Relaxed structures: Sr2GeAsSb

Films of Sr2GeAsSb were cut with (010) or (100) faces. Each has the bulk's composition, and bare surfaces. Indices refer to the conventional cell of the ordered crystal (P-1). The in-plane lattice was held at the bulk's, and all atoms relaxed.

Sr2GeAsSb (P-1), relaxed in r2SCAN+D3(BJ)-ATM:
{"group": "P-1", "cell": {"a": 4.431, "b": 7.373, "c": 10.088, "alpha": 72.81, "beta": 89.99, "gamma": 89.99}, "sites": [["As", "2i", 0.25, 0.1688, 0.8098], ["Ge", "2i", 0.2498, 0.4982, 0.8027], ["Sb", "2i", 0.2501, 0.3009, 0.3287], ["Sr", "2i", 0.25, 0.7694, 0.4024], ["Sr", "2i", 0.2502, 0.7657, 0.9852]]}

The (010) surface of Sr2GeAsSb (P-1), 14.0 Å film, relaxed in r2SCAN:
20
Lattice="4.443 0.0023 0 -0.0079 10.1619 0 0 0 24.7676" pbc="T T F"
As 1.099 8.613 6.304
Sr 3.327 0.619 6.86
Sr 3.321 6.634 7.147
Sb 1.101 3.922 7.468
Ge 1.098 9.179 8.672
Ge 3.323 2.972 8.872
Sb 3.32 8.25 10.148
Sr 1.103 1.369 10.702
Sr 1.1 5.604 10.752
As 3.323 3.594 11.208
As 1.105 0.477 13.56
Sr 3.319 8.63 14.015
Sr 3.325 2.703 14.065
Sb 1.099 5.984 14.619
Ge 1.104 1.1 15.896
Ge 3.321 5.054 16.095
Sb 3.326 0.15 17.299
Sr 1.098 7.6 17.621
Sr 1.1 3.453 17.908
As 3.321 5.621 18.463

The (010) surface of Sr2GeAsSb (P-1), 14.0 Å film, relaxed in PBEsol:
20
Lattice="4.4542 0.0017 0 -0.0091 9.8357 0 0 0 24.7676" pbc="T T F"
As 1.102 8.367 6.325
Sr 3.337 0.666 6.95
Sr 3.33 6.449 7.209
Sb 1.104 3.822 7.568
Ge 1.101 8.927 8.687
Ge 3.331 2.972 8.967
Sb 3.328 8.125 10.163
Sr 1.105 1.408 10.702
Sr 1.103 5.547 10.753
As 3.331 3.608 11.298
As 1.108 0.332 13.47
Sr 3.327 8.229 14.014
Sr 3.334 2.532 14.065
Sb 1.101 5.651 14.605
Ge 1.107 0.969 15.8
Ge 3.328 4.849 16.08
Sb 3.334 0.118 17.199
Sr 1.1 7.327 17.558
Sr 1.101 3.275 17.817
As 3.327 5.41 18.443

The (010) surface of Sr2GeAsSb (P-1), 14.0 Å film, relaxed in r2SCAN+D3(BJ)-ATM:
20
Lattice="4.4297 0.0024 0 -0.0075 10.0789 0 0 0 24.7676" pbc="T T F"
As 1.096 8.539 6.327
Sr 3.317 0.634 6.876
Sr 3.311 6.57 7.183
Sb 1.098 3.881 7.491
Ge 1.095 9.111 8.688
Ge 3.314 2.954 8.902
Sb 3.31 8.205 10.174
Sr 1.1 1.366 10.707
Sr 1.097 5.589 10.785
As 3.313 3.587 11.227
As 1.101 0.452 13.541
Sr 3.31 8.529 13.982
Sr 3.315 2.673 14.061
Sb 1.097 5.913 14.593
Ge 1.101 1.085 15.865
Ge 3.312 5.006 16.08
Sb 3.316 0.158 17.277
Sr 1.095 7.547 17.585
Sr 1.098 3.404 17.891
As 3.311 5.578 18.441

The (100) surface of Sr2GeAsSb (P-1), 13.5 Å film, relaxed in r2SCAN:
30
Lattice="10.162 -0.106 0 -2.1105 7.1344 0 0 0 24.2613" pbc="T T F"
Ge 2.396 3.275 6.318
Sb 5.365 2.548 6.405
As 1.246 1.251 6.561
Sr 4.29 5.742 6.693
Sr -1.056 5.424 6.835
Ge 6.866 3.441 8.446
As 6.566 5.885 8.643
Sb 1.731 4.849 8.788
Sr 3.52 1.323 8.856
Sr 9.509 1.627 8.943
Sb 6.168 2.147 10.888
Sr -1.494 5.448 10.939
Sr 4.445 5.361 10.927
Ge 0.956 3.542 11.148
As 1.57 1.181 11.153
Ge 7.115 3.474 13.114
As 6.5 5.835 13.108
Sr 9.564 1.568 13.323
Sr 3.625 1.655 13.335
Sb 1.902 4.869 13.373
Sr -1.439 5.389 15.318
Sr 4.551 5.693 15.405
Sb 6.339 2.167 15.473
As 1.504 1.13 15.618
Ge 1.204 3.575 15.815
Sr 9.127 1.592 17.426
Sr 3.78 1.274 17.568
As 6.824 5.765 17.701
Ge 5.674 3.741 17.943
Sb 2.705 4.468 17.857

The (100) surface of Sr2GeAsSb (P-1), 13.5 Å film, relaxed in PBEsol:
30
Lattice="9.8357 -0.0079 0 -1.9751 7.0164 0 0 0 24.2613" pbc="T T F"
Sb 5.078 2.605 6.333
Ge 2.224 3.294 6.333
As 1.101 1.238 6.623
Sr 4.089 5.774 6.674
Sr -0.985 5.3 6.807
Ge 6.574 3.47 8.38
As 6.33 5.904 8.608
Sb 1.664 4.773 8.807
Sr 3.368 1.394 8.856
Sr 9.143 1.699 9.045
Sb 6.018 2.183 10.848
Sr -1.421 5.329 10.871
Sr 4.287 5.339 10.908
As 1.573 1.103 11.21
Ge 0.986 3.462 11.191
Ge 6.892 3.534 13.07
As 6.306 5.893 13.051
Sr 3.591 1.657 13.353
Sr 9.299 1.667 13.391
Sb 1.86 4.814 13.413
Sr -1.264 5.297 15.217
Sr 4.51 5.603 15.405
Sb 6.214 2.224 15.455
As 1.548 1.092 15.654
Ge 1.305 3.526 15.882
Sr 8.864 1.697 17.454
Sr 3.79 1.222 17.587
As 6.778 5.759 17.638
Ge 5.654 3.702 17.928
Sb 2.8 4.391 17.929

The (100) surface of Sr2GeAsSb (P-1), 13.5 Å film, relaxed in r2SCAN+D3(BJ)-ATM:
30
Lattice="10.079 -0.1071 0 -2.0947 7.077 0 0 0 24.2613" pbc="T T F"
Ge 2.356 3.255 6.323
Sb 5.309 2.523 6.397
As 1.197 1.237 6.575
Sr 4.23 5.738 6.684
Sr -1.061 5.346 6.825
Ge 6.793 3.402 8.452
As 6.491 5.837 8.647
Sb 1.704 4.811 8.794
Sr 3.48 1.319 8.861
Sr 9.417 1.612 8.98
Sb 6.124 2.102 10.887
Sr 4.384 5.334 10.923
Sr -1.489 5.393 10.925
As 1.57 1.159 11.171
Ge 0.956 3.512 11.159
Ge 7.047 3.445 13.103
As 6.433 5.799 13.091
Sr 3.619 1.624 13.339
Sr 9.491 1.565 13.336
Sb 1.878 4.856 13.375
Sr -1.414 5.345 15.281
Sr 4.523 5.638 15.401
Sb 6.298 2.146 15.467
As 1.512 1.12 15.614
Ge 1.21 3.555 15.809
Sr 9.064 1.612 17.436
Sr 3.773 1.22 17.577
As 6.805 5.72 17.686
Ge 5.647 3.702 17.938
Sb 2.693 4.434 17.864
